Relaxed structures: ThTl3

Films of ThTl3 with (111) faces were cut to different thicknesses. Each has the bulk's composition, and bare surfaces. The in-plane lattice was held at the bulk's, and all atoms relaxed.

ThTl3 (Pm-3m), relaxed in r2SCAN:
{"group": "Pm-3m", "cell": {"a": 4.802}, "sites": [["Th", "1a", 0, 0, 0], ["Tl", "3c", 0, 0.5, 0.5]]}

ThTl3 (Pm-3m), relaxed in PBEsol:
{"group": "Pm-3m", "cell": {"a": 4.744}, "sites": [["Th", "1a", 0, 0, 0], ["Tl", "3c", 0, 0.5, 0.5]]}

The (111) surface of ThTl3 (Pm-3m), 5.5 Å film, relaxed in r2SCAN:
8
Lattice="6.7922 0 0 -3.3961 5.8822 0 0 0 15.7392" pbc="T T F"
Tl 0 1.786 6.319
Tl -1.849 4.989 6.319
Tl 1.849 4.989 6.319
Th 3.396 1.961 7.055
Th 0 3.921 8.684
Tl 1.547 0.893 9.42
Tl 5.245 0.893 9.42
Tl 3.396 4.096 9.42

The (111) surface of ThTl3 (Pm-3m), 5.5 Å film, relaxed in PBEsol:
8
Lattice="6.7094 0 0 -3.3547 5.8105 0 0 0 15.7392" pbc="T T F"
Tl 0 1.776 6.331
Tl -1.817 4.922 6.331
Tl 1.817 4.922 6.331
Th 3.355 1.937 7.048
Th 0 3.874 8.691
Tl 1.538 0.888 9.408
Tl 5.171 0.888 9.408
Tl 3.355 4.034 9.408

The (111) surface of ThTl3 (Pm-3m), 8.2 Å film, relaxed in r2SCAN:
12
Lattice="6.7922 0 0 -3.3961 5.8822 0 0 0 18.4783" pbc="T T F"
Tl 0 1.896 6.315
Tl -1.754 4.934 6.315
Tl 1.754 4.934 6.315
Th 3.396 1.961 6.652
Tl 1.698 0.98 9.239
Tl 5.094 0.98 9.239
Th 0 3.921 9.239
Tl 3.396 3.921 9.239
Th 0 0 11.826
Tl 3.396 0.065 12.163
Tl 1.754 2.909 12.163
Tl 5.038 2.909 12.163

The (111) surface of ThTl3 (Pm-3m), 8.2 Å film, relaxed in PBEsol:
12
Lattice="6.7094 0 0 -3.3547 5.8105 0 0 0 18.4783" pbc="T T F"
Tl 0 1.879 6.371
Tl -1.727 4.871 6.371
Tl 1.727 4.871 6.371
Th 3.355 1.937 6.668
Tl 1.677 0.968 9.239
Tl 5.032 0.968 9.239
Th 0 3.874 9.239
Tl 3.355 3.874 9.239
Th 0 0 11.81
Tl 3.355 0.057 12.108
Tl 1.727 2.877 12.108
Tl 4.982 2.877 12.108

The (111) surface of ThTl3 (Pm-3m), 11.0 Å film, relaxed in r2SCAN:
16
Lattice="6.7922 0 0 -3.3961 5.8822 0 0 0 21.2175" pbc="T T F"
Tl 0 1.925 6.25
Tl -1.729 4.92 6.25
Tl 1.729 4.92 6.25
Th 3.396 1.961 6.667
Tl 1.66 0.958 9.21
Tl 5.132 0.958 9.21
Tl 3.396 3.965 9.21
Th 0 3.921 9.291
Th 0 0 11.926
Tl -1.66 2.963 12.007
Tl 1.66 2.963 12.007
Tl 0 5.838 12.007
Th 3.396 1.961 14.551
Tl 0 1.996 14.967
Tl -1.667 4.884 14.967
Tl 1.667 4.884 14.967

The (111) surface of ThTl3 (Pm-3m), 11.0 Å film, relaxed in PBEsol:
16
Lattice="6.7094 0 0 -3.3547 5.8105 0 0 0 21.2175" pbc="T T F"
Tl 0 1.898 6.331
Tl -1.711 4.862 6.331
Tl 1.711 4.862 6.331
Th 3.355 1.937 6.704
Tl 1.642 0.948 9.235
Tl 5.068 0.948 9.235
Tl 3.355 3.915 9.235
Th 0 3.874 9.281
Th 0 0 11.937
Tl -1.642 2.926 11.982
Tl 1.642 2.926 11.982
Tl 0 5.77 11.982
Th 3.355 1.937 14.514
Tl 0 1.976 14.887
Tl -1.644 4.823 14.887
Tl 1.644 4.823 14.887
